Crystal record: Pd5Al (C2/m)

Pd5Al was modelled from Pt5In (C2/m) by replacing In by Sn, then replacing Pt by Pd, then replacing Sn by Al.

Method
The geometry is from r2SCAN (our DFT code, 500 eV cutoff) under symmetry constraints. Single-point runs followed with RPA@r2SCAN (VASP). Values from the hybrid HSE06 (our DFT code) and PBEsol (our DFT code) follow a separate relaxation.

Computing times, on virtual CPUs of a shared AMD EPYC server
Method | k-points | One run
r2SCAN (our DFT code) | 10×10×8 | 1.8 min on 1 CPU
PBEsol (our DFT code) | 10×10×8 | 73 s on 1 CPU
LAK (VASP) | 10×10×8 | not given
r2SCAN-L (VASP) | 10×10×8 | not given
HSE06 (our DFT code) | 8×8×7 | 1.7 min on 6 CPUs
HISS (our DFT code) | 8×8×7 | 70 s on 6 CPUs
RPA@r2SCAN (VASP) | n/a | not given
One run is the wall time to compute the 6-atom cell from scratch, at fixed geometry with those k-points, plus any analysis of its bands, orbitals and charges, which differs between methods. The RPA's time for a cell covers about twenty starts of its program, on the primitive cell and several k-meshes, which count as one run.

The RPA's numerical error is about 5 meV per atom in a crystal with a clear gap and 15 in one without, or at times three times that, so it doesn't resolve smaller differences. HSE06 tends to make a metal's bands too wide and its moments too large, so a GGA is often nearer to measurement. The density of states is a broadened average over interpolated bands, and can be 20% or more from the value at the Fermi level itself.

Properties
Property | Method and value
Formation energy (eV/atom) | r2SCAN gives −0.445, HSE06 gives −0.556, PBEsol gives −0.447, RPA@r2SCAN gives −0.469
Volume per atom (Å³) | r2SCAN gives 14.63, HSE06 gives 14.63, PBEsol gives 14.35
Bulk modulus (GPa) | PBEsol gives 197
Density of states at E_F (states/eV per atom) | r2SCAN gives 0.73, HSE06 gives 0.40, PBEsol gives 0.82
Shear modulus (GPa) | PBEsol gives 55
Debye temperature from elasticity (K) | PBEsol gives 311
Highest phonon at Γ (cm⁻¹) | r2SCAN gives 236, HSE06 gives 235, PBEsol gives 245

It has no band gap in r2SCAN, and the states at the Fermi level are mainly Pd d. It has none in HSE06 or HISS either.

Stability
At 0 K, r2SCAN finds no imaginary vibration at the zone centre.

Structure
The crystal is monoclinic (C2/m). Its primitive cell in fractional coordinates:
a, b, c = 4.785, 4.785, 4.706 Å; α, β, γ = 99.07°, 99.07°, 120.7°
Al 0.5 0.5 0.5
Pd 0 0 0
Pd 0.6632 0.3368 0
Pd 0.3368 0.6632 0
Pd 0.8342 0.1658 0.5
Pd 0.1658 0.8342 0.5